Relaxed structures: Ca

In pure Ca, a fraction x of the Ca atoms was replaced by La. Every composition used one cell of 4 atoms, and the atoms and the lattice relaxed.

Ca (Fm-3m), relaxed in r2SCAN+D4 (VASP):
{"group": "Fm-3m", "cell": {"a": 5.555}, "sites": [["Ca", "4a", 0, 0, 0]]}

Ca3La (Pm-3m), relaxed in PBEsol (Quantum ESPRESSO):
{"group": "Pm-3m", "cell": {"a": 5.401}, "sites": [["Ca", "3c", 0, 0.5, 0.5], ["La", "1a", 0, 0, 0]]}

Ca3La (Pm-3m), relaxed in r2SCAN+D4 (VASP):
{"group": "Pm-3m", "cell": {"a": 5.533}, "sites": [["Ca", "3c", 0, 0.5, 0.5], ["La", "1a", 0, 0, 0]]}

CaLa (P4/mmm), relaxed in PBEsol (Quantum ESPRESSO):
{"group": "P4/mmm", "cell": {"a": 3.628, "c": 5.631}, "sites": [["Ca", "1d", 0.5, 0.5, 0.5], ["La", "1a", 0, 0, 0]]}

CaLa (P4/mmm), relaxed in LDA (VASP):
{"group": "P4/mmm", "cell": {"a": 3.557, "c": 5.528}, "sites": [["Ca", "1d", 0.5, 0.5, 0.5], ["La", "1a", 0, 0, 0]]}

CaLa (P4/mmm), relaxed in r2SCAN+D4 (VASP):
{"group": "P4/mmm", "cell": {"a": 3.684, "c": 5.854}, "sites": [["Ca", "1d", 0.5, 0.5, 0.5], ["La", "1a", 0, 0, 0]]}

CaLa3 (Pm-3m), relaxed in PBEsol (Quantum ESPRESSO):
{"group": "Pm-3m", "cell": {"a": 5.211}, "sites": [["Ca", "1b", 0.5, 0.5, 0.5], ["La", "3d", 0, 0, 0.5]]}

CaLa3 (Pm-3m), relaxed in r2SCAN+D4 (VASP):
{"group": "Pm-3m", "cell": {"a": 5.336}, "sites": [["Ca", "1b", 0.5, 0.5, 0.5], ["La", "3d", 0, 0, 0.5]]}

La (Fm-3m), relaxed in r2SCAN+D4 (VASP):
{"group": "Fm-3m", "cell": {"a": 5.273}, "sites": [["La", "4a", 0, 0, 0]]}
